Crystal record: Ba3SrGe2O6 (P-3m1)

This crystal was derived from Ba3SrSn2O6 (P-3m1) by replacing Sn by Ge.

We optimised the atoms and lattice with plane-wave HSE06, keeping the symmetry. We then ran the hybrid DD-RSH-CAM+SOC on the result. For comparison we relaxed it with r2SCAN and the machine-learned potential SevenNet-0.

Computing times, on virtual CPUs of a shared AMD EPYC server
Method | k-points | One run
HSE06 | 5×5×4 | 45 s on 4 CPUs
r2SCAN | 5×5×4 | 36 s on 1 CPU
r2SCAN+rVV10 | 5×5×4 | 24 s on 4 CPUs
DD-RSH-CAM+SOC | 3×3×2 | 3.7 min on 2 CPUs
SevenNet-0 | n/a | under 1 s on 1 CPU
One run is the wall time to compute the 12-atom cell from scratch, at fixed geometry with those k-points, plus any analysis of its bands, orbitals and charges, which differs between methods. One run of DD-RSH-CAM+SOC leaves out the run for its permittivity.

A machine-learned potential finds that this structure, once disturbed, distorts and gains at least 9 meV per atom. DD-RSH-CAM is a range-separated dielectric-dependent hybrid on PBE, with full exact exchange at short range and a share 1/ε∞ at long range. Its range is here the published mean, and isn't fitted. By the cell's electronic permittivity in r2SCAN, 1/ε∞ is 24.3%.

{"space_group": "P-3m1 (No. 164)", "abc_angstrom": [6.067, 6.067, 7.007], "angles": [90, 90, 120], "sites": [["O", "6i", 0.3641, 0.1821, 0.2937], ["Sr", "1b", 0, 0, 0.5], ["Ge", "2d", 0.6667, 0.3333, 0.1618], ["Ba", "1a", 0, 0, 0], ["Ba", "2d", 0.3333, 0.6667, 0.3588]]}

Sr has 6 O at 2.40 Å; Ge has 3 O at 1.84 Å.

At 0 K, PBEsol in a DFT program finds it unstable, with imaginary vibration at the zone centre (down to 107i cm⁻¹).

Property | Method and value
Band gap (eV) | HSE06 gives 3.12, r2SCAN gives 2.63, DD-RSH-CAM+SOC gives 3.91
Formation energy (eV/atom) | HSE06 gives −2.373, r2SCAN gives −2.548, SevenNet-0 gives −2.369
Volume per atom (Å³) | HSE06 gives 18.61, r2SCAN gives 18.63, SevenNet-0 gives 19.46
Harmonic-mean electron mass (m_e) | r2SCAN gives 0.767
Harmonic-mean hole mass (m_e) | r2SCAN gives 1.06
Highest TO phonon at Γ (cm⁻¹) | SevenNet-0 gives 639

In HSE06 the gap is indirect.